Relaxed structures: SnSi4Ge5

In SnSi4Ge5, a fraction x of the Ge atoms was replaced by C. Every composition used one cell of 10 atoms with 5 of these sites, and the atoms and the lattice relaxed.

SnSi4GeC4 (Cm), relaxed in PBE (VASP):
{"group": "Cm", "cell": {"a": 11.222, "b": 3.273, "c": 8.225, "beta": 118.38}, "sites": [["C", "2a", 0.0155, 0, 0.7669], ["C", "2a", 0.0664, 0.5, 0.1177], ["C", "2a", 0.3003, 0.5, 0.945], ["C", "2a", 0.416, 0, 0.3769], ["Ge", "2a", 0.2112, 0, 0.5503], ["Si", "2a", 0.0717, 0.5, 0.3506], ["Si", "2a", 0.204, 0, 0.8289], ["Si", "2a", 0.439, 0, 0.6212], ["Si", "2a", 0.4854, 0.5, 0.9831], ["Sn", "2a", 0.2905, 0.5, 0.2093]]}
